Relaxed structures: Ag3Sb

In Ag3Sb, one Ag atom in 24 (site 3 of 3) was replaced by Mg or Zn. All runs used one cell of 32 atoms, in which the atoms and the lattice relaxed.

Ag3Sb (Pmm2), relaxed in LDA (VASP) (doubtful: the k-mesh, or the interpolation on it, may be too coarse):
{"group": "Pmm2", "cell": {"a": 3.24, "b": 4.592, "c": 4.92}, "sites": [["Ag", "1b", 0, 0.5, 0.6449], ["Ag", "1c", 0.5, 0, 0.5073], ["Ag", "1d", 0.5, 0.5, 0.1636], ["Sb", "1a", 0, 0, 0.0042]]}

Mg substituting for Ag (site 3 of 3) in Ag3Sb (Pmm2), 1 in 24, relaxed in LDA (VASP) (doubtful: the k-mesh, or the interpolation on it, may be too coarse):
{"group": "Imm2", "cell": {"a": 9.197, "b": 12.869, "c": 9.939}, "sites": [["Ag", "2a", 0, 0, 0.2547], ["Ag", "2a", 0, 0, 0.7497], ["Ag", "2b", 0, 0.5, 0.2501], ["Ag", "4c", 0.2482, 0.5, 0.5877], ["Ag", "4c", 0.249, 0.5, 0.0799], ["Ag", "4d", 0, 0.247, 0.2527], ["Ag", "4d", 0, 0.2523, 0.7534], ["Ag", "8e", 0.249, 0.2565, 0.5841], ["Ag", "8e", 0.2492, 0.1254, 0.8189], ["Ag", "8e", 0.25, 0.3763, 0.827], ["Mg", "2b", 0, 0.5, 0.7537], ["Sb", "4d", 0, 0.1221, 0.9972], ["Sb", "4d", 0, 0.1262, 0.5049], ["Sb", "4d", 0, 0.3707, 0.0075], ["Sb", "4d", 0, 0.3753, 0.4926]]}

Zn substituting for Ag (site 3 of 3) in Ag3Sb (Pmm2), 1 in 24, relaxed in LDA (VASP) (doubtful: the k-mesh, or the interpolation on it, may be too coarse):
{"group": "Imm2", "cell": {"a": 9.13, "b": 12.88, "c": 9.943}, "sites": [["Ag", "2a", 0, 0, 0.251], ["Ag", "2a", 0, 0, 0.7521], ["Ag", "2b", 0, 0.5, 0.2536], ["Ag", "4c", 0.2431, 0.5, 0.5849], ["Ag", "4c", 0.2496, 0.5, 0.083], ["Ag", "4d", 0, 0.2465, 0.2538], ["Ag", "4d", 0, 0.2478, 0.7535], ["Ag", "8e", 0.2438, 0.3794, 0.8221], ["Ag", "8e", 0.2498, 0.2508, 0.5842], ["Ag", "8e", 0.2498, 0.3754, 0.3224], ["Sb", "4d", 0, 0.1235, 0.0012], ["Sb", "4d", 0, 0.1242, 0.4993], ["Sb", "4d", 0, 0.3726, 0.4982], ["Sb", "4d", 0, 0.3732, 0.0043], ["Zn", "2b", 0, 0.5, 0.7523]]}
